Relaxed structures: HPbOI

Films of HPbOI with (010) faces were cut to different thicknesses. Each has the bulk's composition, and bare surfaces. The in-plane lattice was held at the bulk's, and all atoms relaxed.

The (010) surface of HPbOI (Pnma), 4.2 Å film, relaxed in HSE06:
16
Lattice="10.6533 0 0 0 7.9231 0 0 0 15.0851" pbc="T T F"
H 4.974 3.398 5.465
H 0.353 7.359 5.465
I 1.679 3.352 6.325
O 5.449 3.437 6.299
I 3.647 7.313 6.325
O 10.531 7.398 6.299
Pb 9.727 1.555 7.109
Pb 6.253 5.517 7.109
Pb 4.401 2.406 7.976
Pb 0.926 6.368 7.976
O 0.122 0.525 8.786
I 7.006 0.61 8.76
O 5.204 4.486 8.786
I 8.974 4.571 8.76
H 10.3 0.564 9.62
H 5.68 4.526 9.62

The (010) surface of HPbOI (Pnma), 4.2 Å film, relaxed in PBEsol:
16
Lattice="10.4411 0 0 0 7.7089 0 0 0 15.0851" pbc="T T F"
H 4.734 3.287 5.514
H 0.487 7.142 5.514
I 1.672 3.309 6.344
O 5.324 3.282 6.29
O 10.338 7.136 6.29
I 3.549 7.164 6.344
Pb 9.511 1.524 7.053
Pb 6.151 5.379 7.053
Pb 4.29 2.33 8.032
Pb 0.931 6.184 8.032
I 6.892 0.545 8.741
I 8.77 4.4 8.741
O 0.103 0.573 8.795
O 5.117 4.427 8.795
H 9.954 0.567 9.571
H 5.707 4.422 9.571

The (010) surface of HPbOI (Pnma), 4.2 Å film, relaxed in r2SCAN:
16
Lattice="10.5573 0 0 0 7.9146 0 0 0 15.0851" pbc="T T F"
H 4.937 3.321 5.488
H 0.342 7.278 5.488
I 1.682 3.386 6.326
O 5.417 3.384 6.32
I 3.597 7.343 6.326
O 10.419 7.341 6.32
Pb 9.617 1.539 7.065
Pb 6.219 5.496 7.065
Pb 4.338 2.418 8.02
Pb 0.941 6.376 8.02
O 0.139 0.574 8.765
I 6.961 0.571 8.759
O 5.14 4.531 8.765
I 8.875 4.529 8.759
H 10.215 0.636 9.598
H 5.621 4.594 9.598

The (010) surface of HPbOI (Pnma), 6.3 Å film, relaxed in HSE06:
24
Lattice="10.6533 0 0 0 7.9231 0 0 0 17.1702" pbc="T T F"
H 4.979 2.843 5.841
H 0.348 6.805 5.841
I 1.716 3.082 6.247
I 3.611 7.043 6.247
Pb 9.807 1.368 6.551
O 5.497 3.176 6.581
Pb 6.173 5.33 6.551
O 10.483 7.138 6.581
I 7.193 0.341 8.585
O 0.109 1.05 8.585
H 0.878 1.639 8.585
Pb 4.54 2.337 8.585
I 8.787 4.302 8.585
O 5.218 5.012 8.585
H 4.448 5.6 8.585
Pb 0.787 6.299 8.585
Pb 9.807 1.368 10.62
O 5.497 3.176 10.589
Pb 6.173 5.33 10.62
O 10.483 7.138 10.589
I 1.716 3.082 10.923
I 3.611 7.043 10.923
H 4.979 2.843 11.329
H 0.348 6.805 11.329

The (010) surface of HPbOI (Pnma), 6.3 Å film, relaxed in PBEsol:
24
Lattice="10.4411 0 0 0 7.7089 0 0 0 17.1702" pbc="T T F"
H 4.744 2.786 5.856
H 0.477 6.64 5.856
I 1.728 3.158 6.415
I 3.493 7.013 6.415
O 5.411 3.002 6.536
O 10.25 6.857 6.536
Pb 9.605 1.308 6.588
Pb 6.057 5.162 6.588
I 7.136 0.266 8.585
O 0.203 0.97 8.585
H 0.951 1.615 8.585
Pb 4.367 2.236 8.585
I 8.526 4.12 8.585
O 5.018 4.824 8.585
H 4.269 5.47 8.585
Pb 0.853 6.09 8.585
Pb 9.605 1.308 10.582
O 5.411 3.002 10.635
Pb 6.057 5.162 10.582
O 10.25 6.857 10.635
I 1.728 3.158 10.756
I 3.493 7.013 10.756
H 4.744 2.786 11.315
H 0.477 6.64 11.315

The (010) surface of HPbOI (Pnma), 6.3 Å film, relaxed in r2SCAN:
24
Lattice="10.5573 0 0 0 7.9146 0 0 0 17.1702" pbc="T T F"
H 4.94 2.821 5.847
H 0.338 6.778 5.847
I 1.715 3.187 6.322
I 3.564 7.145 6.322
Pb 9.714 1.348 6.565
O 5.48 3.139 6.582
Pb 6.122 5.306 6.565
O 10.356 7.096 6.582
I 7.185 0.299 8.585
O 0.157 1.02 8.585
H 0.914 1.632 8.585
Pb 4.452 2.335 8.585
I 8.651 4.256 8.585
O 5.121 4.978 8.585
H 4.365 5.589 8.585
Pb 0.826 6.293 8.585
Pb 9.714 1.348 10.606
O 5.48 3.139 10.589
Pb 6.122 5.306 10.606
O 10.356 7.096 10.589
I 1.715 3.187 10.848
I 3.564 7.145 10.848
H 4.94 2.821 11.324
H 0.338 6.778 11.324

The (010) surface of HPbOI (Pnma), 8.3 Å film, relaxed in HSE06:
32
Lattice="10.6533 0 0 0 7.9231 0 0 0 19.2553" pbc="T T F"
H 5.189 3.283 5.503
H 0.137 7.244 5.503
O 5.583 3.517 6.347
I 1.789 3.637 6.348
O 10.397 7.478 6.347
I 3.538 7.599 6.348
Pb 9.792 1.74 6.775
Pb 6.187 5.701 6.775
Pb 4.388 2.719 8.146
Pb 0.939 6.68 8.146
I 7.251 0.598 8.494
I 8.729 4.56 8.494
O 0.254 1.045 8.611
O 5.073 5.006 8.611
H 0.976 1.659 8.8
H 4.351 5.621 8.8
H 6.302 2.303 10.456
H 9.678 6.264 10.456
O 5.581 2.917 10.644
O 10.399 6.879 10.644
I 1.924 3.363 10.762
I 3.403 7.325 10.762
Pb 9.714 1.243 11.109
Pb 6.266 5.204 11.109
Pb 4.466 2.222 12.48
Pb 0.861 6.183 12.48
I 7.115 0.324 12.907
O 0.256 0.445 12.908
I 8.865 4.286 12.907
O 5.07 4.407 12.908
H 10.516 0.679 13.752
H 5.464 4.64 13.752

The (010) surface of HPbOI (Pnma), 8.3 Å film, relaxed in PBEsol:
32
Lattice="10.4411 0 0 0 7.7089 0 0 0 19.2553" pbc="T T F"
H 5.003 3.072 5.631
H 0.217 6.927 5.631
O 5.535 3.257 6.428
I 1.752 3.458 6.411
O 10.126 7.111 6.428
I 3.468 7.312 6.411
Pb 9.572 1.61 6.793
Pb 6.09 5.465 6.793
Pb 4.324 2.5 8.275
Pb 0.896 6.354 8.275
I 7.11 0.451 8.595
I 8.552 4.305 8.595
O 0.27 1.007 8.664
H 1.025 1.632 8.743
O 4.95 4.861 8.664
H 4.195 5.486 8.743
H 6.246 2.223 10.512
H 9.416 6.077 10.512
O 5.491 2.848 10.591
O 10.171 6.702 10.591
I 1.889 3.404 10.66
I 3.332 7.258 10.66
Pb 9.545 1.355 10.98
Pb 6.117 5.209 10.98
Pb 4.352 2.244 12.462
Pb 0.869 6.099 12.462
I 6.973 0.397 12.844
O 0.315 0.598 12.828
I 8.689 4.251 12.844
O 4.906 4.452 12.828
H 10.224 0.782 13.624
H 5.438 4.637 13.624

The (010) surface of HPbOI (Pnma), 8.3 Å film, relaxed in r2SCAN:
32
Lattice="10.5573 0 0 0 7.9146 0 0 0 19.2553" pbc="T T F"
H 5.142 3.161 5.586
H 0.136 7.118 5.586
O 5.586 3.394 6.41
I 1.78 3.563 6.367
O 10.25 7.352 6.41
I 3.498 7.52 6.367
Pb 9.692 1.646 6.768
Pb 6.144 5.604 6.768
Pb 4.37 2.63 8.231
Pb 0.908 6.587 8.231
I 7.198 0.48 8.543
I 8.638 4.438 8.543
O 0.272 1.015 8.632
O 5.007 4.972 8.632
H 1.021 1.62 8.738
H 4.257 5.577 8.738
H 6.3 2.337 10.517
H 9.536 6.294 10.517
O 5.551 2.943 10.623
O 10.285 6.9 10.623
I 1.92 3.477 10.712
I 3.359 7.434 10.712
Pb 9.649 1.328 11.024
Pb 6.187 5.285 11.024
Pb 4.413 2.311 12.487
Pb 0.866 6.268 12.487
O 0.307 0.563 12.846
O 4.971 4.52 12.846
I 7.059 0.394 12.889
I 8.777 4.352 12.889
H 10.421 0.797 13.669
H 5.415 4.754 13.669

The (010) surface of HPbOI (Pnma), 10.4 Å film, relaxed in HSE06:
40
Lattice="10.6533 0 0 0 7.9231 0 0 0 21.3403" pbc="T T F"
H 4.985 2.926 5.707
H 0.342 6.887 5.707
I 1.807 3.261 6.334
I 3.519 7.222 6.334
O 5.475 3.222 6.479
O 10.504 7.184 6.479
Pb 9.912 1.437 6.647
Pb 6.068 5.399 6.647
I 7.227 0.333 8.438
I 8.753 4.295 8.438
Pb 4.421 2.467 8.452
Pb 0.906 6.428 8.452
O 0.29 0.911 8.633
O 5.037 4.873 8.633
H 1.03 1.525 8.742
H 4.297 5.486 8.742
Pb 9.609 1.215 10.67
H 6.412 2.321 10.67
O 5.695 2.964 10.67
I 1.911 3.487 10.67
Pb 6.371 5.177 10.67
H 9.568 6.283 10.67
O 10.285 6.926 10.67
I 3.416 7.449 10.67
H 1.03 1.525 12.598
H 4.297 5.486 12.598
O 0.29 0.911 12.708
O 5.037 4.873 12.708
I 7.227 0.333 12.903
Pb 4.421 2.467 12.889
I 8.753 4.295 12.903
Pb 0.906 6.428 12.889
Pb 9.912 1.437 14.693
Pb 6.068 5.399 14.693
O 5.475 3.222 14.862
O 10.504 7.184 14.862
I 1.807 3.261 15.006
I 3.519 7.222 15.006
H 4.985 2.926 15.633
H 0.342 6.887 15.633

The (010) surface of HPbOI (Pnma), 10.4 Å film, relaxed in PBEsol:
40
Lattice="10.4411 0 0 0 7.7089 0 0 0 21.3403" pbc="T T F"
H 4.743 2.869 5.792
H 0.478 6.723 5.792
I 1.788 3.276 6.446
I 3.433 7.13 6.446
O 5.408 3.049 6.485
O 10.254 6.903 6.485
Pb 9.688 1.385 6.685
Pb 5.973 5.24 6.685
I 7.097 0.297 8.479
Pb 4.332 2.321 8.489
I 8.564 4.152 8.479
Pb 0.888 6.176 8.489
O 0.322 0.899 8.653
H 1.067 1.539 8.728
O 4.899 4.754 8.653
H 4.153 5.393 8.728
Pb 9.463 1.264 10.67
H 6.328 2.229 10.67
O 5.575 2.856 10.67
I 1.843 3.392 10.67
Pb 6.199 5.119 10.67
H 9.333 6.084 10.67
O 10.086 6.71 10.67
I 3.377 7.247 10.67
H 1.067 1.539 12.612
H 4.153 5.393 12.612
O 0.322 0.899 12.687
O 4.899 4.754 12.687
I 7.097 0.297 12.861
Pb 4.332 2.321 12.851
I 8.564 4.152 12.861
Pb 0.888 6.176 12.851
Pb 9.688 1.385 14.655
Pb 5.973 5.24 14.655
O 5.408 3.049 14.856
I 1.788 3.276 14.894
O 10.254 6.903 14.856
I 3.433 7.13 14.894
H 4.743 2.869 15.548
H 0.478 6.723 15.548

The (010) surface of HPbOI (Pnma), 10.4 Å film, relaxed in r2SCAN:
40
Lattice="10.5573 0 0 0 7.9146 0 0 0 21.3403" pbc="T T F"
H 4.966 2.89 5.728
H 0.312 6.847 5.728
I 1.798 3.317 6.358
I 3.48 7.274 6.358
O 5.489 3.176 6.486
O 10.347 7.133 6.486
Pb 9.8 1.416 6.638
Pb 6.036 5.374 6.638
I 7.185 0.318 8.454
Pb 4.396 2.441 8.457
I 8.651 4.276 8.454
Pb 0.883 6.399 8.457
O 0.309 0.912 8.613
O 4.969 4.869 8.613
H 1.063 1.519 8.683
H 4.216 5.476 8.683
Pb 9.584 1.276 10.67
H 6.392 2.375 10.67
O 5.639 2.982 10.67
I 1.886 3.495 10.67
Pb 6.252 5.233 10.67
H 9.444 6.332 10.67
O 10.197 6.939 10.67
I 3.393 7.452 10.67
O 0.309 0.912 12.727
H 1.063 1.519 12.657
O 4.969 4.869 12.727
H 4.216 5.476 12.657
I 7.185 0.318 12.886
Pb 4.396 2.441 12.883
I 8.651 4.276 12.886
Pb 0.883 6.399 12.883
Pb 9.8 1.416 14.702
Pb 6.036 5.374 14.702
O 5.489 3.176 14.854
O 10.347 7.133 14.854
I 1.798 3.317 14.982
I 3.48 7.274 14.982
H 4.966 2.89 15.612
H 0.312 6.847 15.612
